Relaxed structures: KNiPS4

One point defect at a time was put into KNiPS4: P vacancy; K vacancy; Ni vacancy (site 2 of 2). The perfect cell has 28 atoms. Its lattice was held, and the atoms relaxed.

KNiPS4 (P42/mnm), relaxed in r2SCAN (VASP):
{"group": "P4_2/mnm", "cell": {"a": 8.28, "c": 10.83}, "sites": [["K", "4d", 0, 0.5, 0.25], ["Ni", "2a", 0, 0, 0], ["Ni", "2b", 0, 0, 0.5], ["P", "4f", 0.2496, 0.7504, 0.5], ["S", "8i", 0.0047, 0.2657, 0], ["S", "8j", 0.1357, 0.8643, 0.3581]]}

A neutral P vacancy in KNiPS4 (P42/mnm), 28-atom cell, spin-polarized, relaxed in r2SCAN (VASP):
27
Lattice="8.2805 0 0 0 8.2805 0 0 0 10.8299" pbc="T T T"
S 0.002 5.944 0.026
P 2.094 1.956 0.087
Ni 4.17 4.013 0.089
P 6.245 6.063 0.089
Ni 0.035 8.147 0.095
S 6.119 8.098 0.143
S 0.061 2.067 0.164
S 3.07 2.861 1.625
S 5.337 5.091 1.625
K 4.067 8.109 2.767
K 0.117 4.122 2.897
S 0.959 7.357 3.511
S 6.771 1.277 3.781
Ni 7.982 8.228 5.034
S 1.598 7.002 5.41
P 5.991 2.176 5.46
S 4.544 6.61 5.514
S 3.958 2.267 5.632
S 6.305 4.191 5.567
Ni 4.098 4.564 5.614
S 1.91 4.923 5.712
S 7.074 0.998 6.773
K 8.24 3.905 8.217
K 4.269 8.249 8.202
S 2.996 2.939 9.382
S 5.268 5.158 9.382
S 2.232 8.201 10.822

A neutral P vacancy in KNiPS4 (P42/mnm), 28-atom cell, spin-polarized, relaxed in PBEsol (VASP):
27
Lattice="8.2642 0 0 0 8.2642 0 0 0 10.6868" pbc="T T T"
S 0.017 5.927 0.043
S 2.221 8.157 0.009
P 2.094 1.938 0.095
Ni 4.159 3.993 0.095
P 6.233 6.029 0.101
Ni 0.044 8.109 0.117
S 0.051 2.025 0.174
S 6.134 8.076 0.162
S 3.077 2.867 1.626
S 5.303 5.049 1.629
K 4.1 8.103 2.741
K 0.111 4.129 2.862
S 0.981 7.38 3.406
S 6.802 1.295 3.703
Ni 8.031 8.258 4.944
S 1.636 7.004 5.295
P 5.984 2.196 5.379
S 6.223 4.235 5.503
Ni 4.025 4.535 5.545
S 4.398 6.595 5.458
S 3.937 2.272 5.558
S 1.87 4.9 5.6
S 7.094 0.993 6.666
K 8.221 3.894 8.106
K 4.308 8.238 8.112
S 3.007 2.934 9.251
S 5.245 5.119 9.253

A neutral K vacancy in KNiPS4 (P42/mnm), 28-atom cell, spin-polarized, relaxed in r2SCAN (VASP):
{"group": "P-4", "cell": {"a": 8.28, "c": 10.83}, "sites": [["K", "1a", 0, 0, 0], ["K", "1b", 0, 0, 0.5], ["K", "1d", 0.5, 0.5, 0.5], ["Ni", "2g", 0, 0.5, 0.2509], ["Ni", "2g", 0, 0.5, 0.7478], ["P", "4h", 0.251, 0.7484, 0.7512], ["S", "4h", 0.0054, 0.2344, 0.2501], ["S", "4h", 0.1337, 0.6345, 0.8902], ["S", "4h", 0.1382, 0.6356, 0.6073], ["S", "4h", 0.2651, 0.4957, 0.2472]]}

A neutral K vacancy in KNiPS4 (P42/mnm), 28-atom cell, spin-polarized, relaxed in PBEsol (VASP):
{"group": "P-4", "cell": {"a": 8.264, "c": 10.687}, "sites": [["K", "1a", 0, 0, 0], ["K", "1b", 0, 0, 0.5], ["K", "1d", 0.5, 0.5, 0.5], ["Ni", "2g", 0, 0.5, 0.2512], ["Ni", "2g", 0, 0.5, 0.7473], ["P", "4h", 0.2513, 0.7477, 0.7512], ["S", "4h", 0.0044, 0.2364, 0.2502], ["S", "4h", 0.1318, 0.6321, 0.8914], ["S", "4h", 0.1368, 0.6335, 0.6057], ["S", "4h", 0.2634, 0.4975, 0.2468]]}

A neutral Ni vacancy (site 2 of 2) in KNiPS4 (P42/mnm), 28-atom cell, spin-polarized, relaxed in r2SCAN (VASP):
{"group": "Cmmm", "cell": {"a": 11.71, "b": 11.71, "c": 10.83}, "sites": [["K", "8m", 0.25, 0.25, 0.2546], ["Ni", "2a", 0, 0, 0], ["Ni", "2b", 0, 0.5, 0], ["Ni", "2c", 0, 0.5, 0.5], ["P", "4h", 0.2426, 0, 0.5], ["P", "4i", 0, 0.2503, 0], ["S", "8n", 0, 0.3645, 0.1414], ["S", "8o", 0.1517, 0, 0.3458], ["S", "8p", 0.1303, 0.1352, 0], ["S", "8q", 0.1338, 0.3712, 0.5]]}

A neutral Ni vacancy (site 2 of 2) in KNiPS4 (P42/mnm), 28-atom cell, spin-polarized, relaxed in PBEsol (VASP) (doubtful):
{"group": "Cmmm", "cell": {"a": 11.687, "b": 11.687, "c": 10.687}, "sites": [["K", "8m", 0.25, 0.25, 0.2558], ["Ni", "2a", 0, 0, 0], ["Ni", "2b", 0, 0.5, 0], ["Ni", "2c", 0, 0.5, 0.5], ["P", "4h", 0.2412, 0, 0.5], ["P", "4i", 0, 0.2505, 0], ["S", "8n", 0, 0.3664, 0.1429], ["S", "8o", 0.1464, 0, 0.3449], ["S", "8p", 0.13, 0.1333, 0], ["S", "8q", 0.1335, 0.3719, 0.5]]}
